Relaxed structures: DyAl3C3

One point defect at a time was put into DyAl3C3: C vacancy (5-fold site); Al interstitial. The perfect cell has 42 atoms. Its lattice was held, and the atoms relaxed.

DyAl3C3 (P63/mmc), spin-polarized, relaxed in PBEsol:
{"group": "P6_3/mmc", "cell": {"a": 3.405, "c": 17.125}, "sites": [["Al", "2c", "1/3", "2/3", 0.25], ["Al", "4f", "1/3", "2/3", 0.6326], ["C", "2d", "1/3", "2/3", 0.75], ["C", "4f", "1/3", "2/3", 0.0917], ["Dy", "2a", 0, 0, 0]]}

A neutral C vacancy (5-fold site) in DyAl3C3 (P63/mmc), 42-atom cell, spin-polarized, relaxed in PBEsol:
{"group": "P-62m", "cell": {"a": 5.897, "c": 17.125}, "sites": [["Al", "1b", 0, 0, 0.5], ["Al", "2d", "1/3", "2/3", 0.5], ["Al", "2e", 0, 0, 0.1206], ["Al", "3f", 0, 0.3345, 0], ["Al", "4h", "1/3", "2/3", 0.1163], ["Al", "6i", 0, 0.3331, 0.3822], ["C", "2c", "1/3", "2/3", 0], ["C", "2e", 0, 0, 0.3411], ["C", "3g", 0, 0.3333, 0.5], ["C", "4h", "1/3", "2/3", 0.3412], ["C", "6i", 0, 0.3307, 0.1501], ["Dy", "6i", 0, 0.6657, 0.2504]]}
